Sc9Ni5Ge8 (Immm)

The starting structure is Materials Project mp-637866.

VASP relaxed the atoms and the lattice in PBE, with PBE PAW potentials (Sc_sv, Ni_pv, Ge_d), a 520 eV cutoff, Gaussian smearing of 0.1 eV and 7×7×7 k-points along the computed cell's own vectors. The spins are collinear and spin–orbit coupling is left out, so no moment has an orbital part. An atom's moment is the part within a sphere round it, so the atoms' moments needn't add up to the cell's.

Computing times, on virtual CPUs of a shared server
Method | k-points | Work | Runs | Total CPU time
PBE (VASP) | 7×7×7 | 1 cell of 22 atoms, relaxed | 6 | 38 h
A total includes any relaxation, mostly from another method's geometry, and further runs for band edges, spin states, other properties or references, whose cells and meshes can differ.

The PBE formation energy is against the pure elements, each relaxed by the same method, and has no fitted corrections. In a test on known compounds, such values lay typically 0.05 eV per atom from measured enthalpies, and over 0.18 in one case of ten. It doesn't show whether the crystal is stable against other compounds.

The crystal is orthorhombic (Immm). Its 22-atom cell in extended XYZ format, in Å:
22
Lattice="-3.9416 0 0 0 9.0674 0 1.9708 -4.5337 -10.5489" pbc="T T T"
Sc -1.971 2.727 -1.796
Sc 0 0 -5.789
Sc -1.971 6.34 -1.796
Sc -1.971 4.534 -8.213
Sc 0 1.806 -8.753
Sc 0 -1.806 -8.753
Sc 0 0 -2.336
Sc -1.971 4.534 -4.76
Sc 0 4.534 0
Ni 0 2.494 -4.13
Ni -1.971 2.039 -6.419
Ni 0 6.573 -4.13
Ni -1.971 0 0
Ni -1.971 -2.039 -6.419
Ge -1.971 -1.263 -4.088
Ge 0 1.634 0
Ge 0 4.534 -2.791
Ge 0 3.271 -6.461
Ge 0 7.434 0
Ge 0 5.796 -6.461
Ge -1.971 0 -7.758
Ge -1.971 1.263 -4.088

Spin moments in μB, in the same order of atoms:
PBE: 0.00 0.00 0.00 0.00 0.00 0.00 0.00 0.00 0.00 0.00 0.00 0.00 0.00 0.00 0.00 0.00 0.00 0.00 0.00 0.00 0.00 0.00

Property | Method and value
Net spin moment of the 22-atom cell | PBE gives 0.00 μB
Formation energy | PBE gives −0.769 eV/atom
Volume | PBE gives 17.14 Å³ per atom

In PBE the state given has no atom with a moment of 0.1 μB or more, and no gap or one of under 0.1 eV. Its spins started with sizes of 1.5 μB on Ni. The crystal was first relaxed from a start with parallel spins, and two other patterns of signs were then tried at that geometry. Both ended with much the same moments as the first. An order that wasn't tried may lie lower. The relaxation kept the symmetry of the atoms and their starting spins. Any distortions of under 0.02 Å were then averaged out.